Crystal record: Mn4Se3Te (Amm2)

The starting structure is that of MnSe (P4/nmm), with 1/4 of the Se replaced by Te in one ordered arrangement.

Method
PBE+D3(BJ): plane-wave DFT (VASP), gave the structure

Computing times, on virtual CPUs of a shared server
Method | k-points | One run
PBE+D3(BJ) (VASP) | 10×6×6 | 2 min on 16 CPUs
One run is the wall time to compute the 8-atom cell from scratch, at fixed geometry with those k-points, plus any analysis of its bands, orbitals and charges, which differs between methods.

The density of states is a broadened average over interpolated bands, and can be 20% or more from the value at the Fermi level itself. The formation energy's elemental references include antiferromagnetic fcc Mn. The spins were started parallel, and another order may lie lower.

Properties
Formation energy (eV/atom): PBE+D3(BJ) gives −0.256
Spin moment per atom (μB): PBE+D3(BJ) gives 0.70
Volume per atom (Å³): PBE+D3(BJ) gives 18.89
Density of states at E_F (states/eV per atom): PBE+D3(BJ) gives 0.56

It has no band gap in PBE+D3(BJ), and the states at the Fermi level are mainly Mn d.

Structure
The crystal is orthorhombic (Amm2). Its primitive cell in POSCAR format:
Mn4Se3Te
1.0
3.6245 0 0
0 3.5484 5.8755
0 -3.5484 5.8755
Mn Se Te
4 3 1
Direct
0 0.9987 0.9987
0.5 0.7487 0.2436
0 0.4984 0.4984
0.5 0.2436 0.7487
0 0.116 0.6144
0.5 0.1304 0.1304
0 0.6144 0.116
0.5 0.6498 0.6498